Relaxed structures: Co2NiAl3

Biaxial strain was applied to Co2NiAl3 in the (001) plane. Positive strain is tensile. Indices refer to the conventional cell of the ordered crystal (C2/m). The atoms and the rest of the lattice relaxed, so that the only stress is the imposed one.

Co2NiAl3 (C2/m), relaxed in BEEF-vdW (VASP):
{"group": "C2/m", "cell": {"a": 8.467, "b": 3.838, "c": 4.974, "beta": 114.62}, "sites": [["Al", "2a", 0, 0, 0], ["Al", "4i", 0.1573, 0.5, 0.7824], ["Co", "4i", 0.1578, 0.5, 0.2855], ["Ni", "2c", 0, 0, 0.5]]}

Co2NiAl3 (C2/m), relaxed in r2SCAN+rVV10 (our DFT code):
{"group": "C2/m", "cell": {"a": 8.342, "b": 3.793, "c": 4.906, "beta": 114.89}, "sites": [["Al", "2a", 0, 0, 0], ["Al", "4i", 0.1565, 0.5, 0.783], ["Co", "4i", 0.1582, 0.5, 0.2875], ["Ni", "2c", 0, 0, 0.5]]}

Co2NiAl3 (C2/m), relaxed in HSE06 (our DFT code):
{"group": "C2/m", "cell": {"a": 8.392, "b": 3.763, "c": 4.895, "beta": 114.44}, "sites": [["Al", "2a", 0, 0, 0], ["Al", "4i", 0.1585, 0.5, 0.7793], ["Co", "4i", 0.1536, 0.5, 0.28], ["Ni", "2c", 0, 0, 0.5]]}

Co2NiAl3 (C2/m), relaxed in LDA (CP2K):
{"group": "C2/m", "cell": {"a": 8.242, "b": 3.745, "c": 4.853, "beta": 114.6}, "sites": [["Al", "2a", 0, 0, 0], ["Al", "4i", 0.1567, 0.5, 0.781], ["Co", "4i", 0.158, 0.5, 0.2859], ["Ni", "2c", 0, 0, 0.5]]}

Co2NiAl3 (C2/m), -1.5% biaxial strain in the (001) plane, relaxed in r2SCAN (our DFT code):
{"group": "C2/m", "cell": {"a": 8.233, "b": 3.743, "c": 4.943, "beta": 113.54}, "sites": [["Al", "2a", 0, 0, 0], ["Al", "4i", 0.1574, 0.5, 0.7813], ["Co", "4i", 0.1575, 0.5, 0.2858], ["Ni", "2c", 0, 0, 0.5]]}

Co2NiAl3 (C2/m), -1.5% biaxial strain in the (001) plane, relaxed in PBEsol (our DFT code):
{"group": "C2/m", "cell": {"a": 8.222, "b": 3.738, "c": 4.942, "beta": 113.27}, "sites": [["Al", "2a", 0, 0, 0], ["Al", "4i", 0.1573, 0.5, 0.7795], ["Co", "4i", 0.1579, 0.5, 0.2854], ["Ni", "2c", 0, 0, 0.5]]}

Co2NiAl3 (C2/m), -1.5% biaxial strain in the (001) plane, relaxed in BEEF-vdW (VASP):
{"group": "C2/m", "cell": {"a": 8.338, "b": 3.781, "c": 5.001, "beta": 113.29}, "sites": [["Al", "2a", 0, 0, 0], ["Al", "4i", 0.1581, 0.5, 0.7812], ["Co", "4i", 0.1573, 0.5, 0.2846], ["Ni", "2c", 0, 0, 0.5]]}

Co2NiAl3 (C2/m), -1.5% biaxial strain in the (001) plane, relaxed in r2SCAN+rVV10 (our DFT code):
{"group": "C2/m", "cell": {"a": 8.215, "b": 3.736, "c": 4.932, "beta": 113.57}, "sites": [["Al", "2a", 0, 0, 0], ["Al", "4i", 0.1574, 0.5, 0.7816], ["Co", "4i", 0.1578, 0.5, 0.2864], ["Ni", "2c", 0, 0, 0.5]]}

Co2NiAl3 (C2/m), -1.5% biaxial strain in the (001) plane, relaxed in HSE06 (our DFT code):
{"group": "C2/m", "cell": {"a": 8.265, "b": 3.707, "c": 4.925, "beta": 113.33}, "sites": [["Al", "2a", 0, 0, 0], ["Al", "4i", 0.1592, 0.5, 0.7779], ["Co", "4i", 0.1533, 0.5, 0.2795], ["Ni", "2c", 0, 0, 0.5]]}

Co2NiAl3 (C2/m), -3% biaxial strain in the (001) plane, relaxed in r2SCAN (our DFT code):
{"group": "C2/m", "cell": {"a": 8.107, "b": 3.686, "c": 4.975, "beta": 112.25}, "sites": [["Al", "2a", 0, 0, 0], ["Al", "4i", 0.1582, 0.5, 0.7801], ["Co", "4i", 0.1572, 0.5, 0.2852], ["Ni", "2c", 0, 0, 0.5]]}

Co2NiAl3 (C2/m), -3% biaxial strain in the (001) plane, relaxed in PBEsol (our DFT code):
{"group": "C2/m", "cell": {"a": 8.096, "b": 3.681, "c": 4.974, "beta": 111.96}, "sites": [["Al", "2a", 0, 0, 0], ["Al", "4i", 0.1582, 0.5, 0.7784], ["Co", "4i", 0.1575, 0.5, 0.2849], ["Ni", "2c", 0, 0, 0.5]]}

Co2NiAl3 (C2/m), -3% biaxial strain in the (001) plane, relaxed in BEEF-vdW (VASP):
{"group": "C2/m", "cell": {"a": 8.211, "b": 3.723, "c": 5.034, "beta": 111.98}, "sites": [["Al", "2a", 0, 0, 0], ["Al", "4i", 0.159, 0.5, 0.7802], ["Co", "4i", 0.1569, 0.5, 0.2841], ["Ni", "2c", 0, 0, 0.5]]}

Co2NiAl3 (C2/m), -3% biaxial strain in the (001) plane, relaxed in r2SCAN+rVV10 (our DFT code):
{"group": "C2/m", "cell": {"a": 8.089, "b": 3.679, "c": 4.964, "beta": 112.26}, "sites": [["Al", "2a", 0, 0, 0], ["Al", "4i", 0.1582, 0.5, 0.7804], ["Co", "4i", 0.1574, 0.5, 0.2857], ["Ni", "2c", 0, 0, 0.5]]}

Co2NiAl3 (C2/m), -3% biaxial strain in the (001) plane, relaxed in HSE06 (our DFT code):
{"group": "C2/m", "cell": {"a": 8.139, "b": 3.651, "c": 4.96, "beta": 112.18}, "sites": [["Al", "2a", 0, 0, 0], ["Al", "4i", 0.16, 0.5, 0.7764], ["Co", "4i", 0.153, 0.5, 0.2789], ["Ni", "2c", 0, 0, 0.5]]}

Co2NiAl3 (C2/m), -4.5% biaxial strain in the (001) plane, relaxed in r2SCAN (our DFT code):
{"group": "C2/m", "cell": {"a": 7.982, "b": 3.629, "c": 5.014, "beta": 110.91}, "sites": [["Al", "2a", 0, 0, 0], ["Al", "4i", 0.159, 0.5, 0.779], ["Co", "4i", 0.1571, 0.5, 0.2851], ["Ni", "2c", 0, 0, 0.5]]}

Co2NiAl3 (C2/m), -4.5% biaxial strain in the (001) plane, relaxed in PBEsol (our DFT code):
{"group": "C2/m", "cell": {"a": 7.971, "b": 3.624, "c": 5.015, "beta": 110.59}, "sites": [["Al", "2a", 0, 0, 0], ["Al", "4i", 0.1589, 0.5, 0.7774], ["Co", "4i", 0.1575, 0.5, 0.2853], ["Ni", "2c", 0, 0, 0.5]]}

Co2NiAl3 (C2/m), -4.5% biaxial strain in the (001) plane, relaxed in BEEF-vdW (VASP):
{"group": "C2/m", "cell": {"a": 8.085, "b": 3.666, "c": 5.074, "beta": 110.58}, "sites": [["Al", "2a", 0, 0, 0], ["Al", "4i", 0.1598, 0.5, 0.7794], ["Co", "4i", 0.1568, 0.5, 0.2844], ["Ni", "2c", 0, 0, 0.5]]}

Co2NiAl3 (C2/m), -4.5% biaxial strain in the (001) plane, relaxed in r2SCAN+rVV10 (our DFT code):
{"group": "C2/m", "cell": {"a": 7.964, "b": 3.622, "c": 5.002, "beta": 110.91}, "sites": [["Al", "2a", 0, 0, 0], ["Al", "4i", 0.159, 0.5, 0.7793], ["Co", "4i", 0.1574, 0.5, 0.2857], ["Ni", "2c", 0, 0, 0.5]]}

Co2NiAl3 (C2/m), -4.5% biaxial strain in the (001) plane, relaxed in HSE06 (our DFT code):
{"group": "C2/m", "cell": {"a": 8.013, "b": 3.594, "c": 5.002, "beta": 110.98}, "sites": [["Al", "2a", 0, 0, 0], ["Al", "4i", 0.1607, 0.5, 0.7746], ["Co", "4i", 0.1526, 0.5, 0.2783], ["Ni", "2c", 0, 0, 0.5]]}

Co2NiAl3 (C2/m), -4.5% biaxial strain in the (001) plane, relaxed in LDA (CP2K):
{"group": "C2/m", "cell": {"a": 7.87, "b": 3.577, "c": 4.953, "beta": 110.67}, "sites": [["Al", "2a", 0, 0, 0], ["Al", "4i", 0.1591, 0.5, 0.778], ["Co", "4i", 0.1571, 0.5, 0.2851], ["Ni", "2c", 0, 0, 0.5]]}

Co2NiAl3 (C2/m), -4.5% biaxial strain in the (001) plane, other dimensions held, relaxed in r2SCAN (our DFT code):
{"group": "C2/m", "cell": {"a": 7.984, "b": 3.629, "c": 4.878, "beta": 113.88}, "sites": [["Al", "2a", 0, 0, 0], ["Al", "4i", 0.1577, 0.5, 0.784], ["Co", "4i", 0.1588, 0.5, 0.2886], ["Ni", "2c", 0, 0, 0.5]]}

Co2NiAl3 (C2/m), -4.5% biaxial strain in the (001) plane, other dimensions held, relaxed in PBEsol (our DFT code):
{"group": "C2/m", "cell": {"a": 7.973, "b": 3.624, "c": 4.876, "beta": 113.61}, "sites": [["Al", "2a", 0, 0, 0], ["Al", "4i", 0.1577, 0.5, 0.7828], ["Co", "4i", 0.1591, 0.5, 0.2885], ["Ni", "2c", 0, 0, 0.5]]}

Co2NiAl3 (C2/m), -4.5% biaxial strain in the (001) plane, other dimensions held, relaxed in BEEF-vdW (VASP):
{"group": "C2/m", "cell": {"a": 8.086, "b": 3.666, "c": 4.935, "beta": 113.61}, "sites": [["Al", "2a", 0, 0, 0], ["Al", "4i", 0.1583, 0.5, 0.7842], ["Co", "4i", 0.1587, 0.5, 0.2879], ["Ni", "2c", 0, 0, 0.5]]}

Co2NiAl3 (C2/m), -4.5% biaxial strain in the (001) plane, other dimensions held, relaxed in r2SCAN+rVV10 (our DFT code):
{"group": "C2/m", "cell": {"a": 7.966, "b": 3.622, "c": 4.868, "beta": 113.92}, "sites": [["Al", "2a", 0, 0, 0], ["Al", "4i", 0.1577, 0.5, 0.7843], ["Co", "4i", 0.159, 0.5, 0.289], ["Ni", "2c", 0, 0, 0.5]]}

Co2NiAl3 (C2/m), -4.5% biaxial strain in the (001) plane, other dimensions held, relaxed in HSE06 (our DFT code):
{"group": "C2/m", "cell": {"a": 8.015, "b": 3.594, "c": 4.858, "beta": 113.48}, "sites": [["Al", "2a", 0, 0, 0], ["Al", "4i", 0.1594, 0.5, 0.7805], ["Co", "4i", 0.1552, 0.5, 0.2828], ["Ni", "2c", 0, 0, 0.5]]}
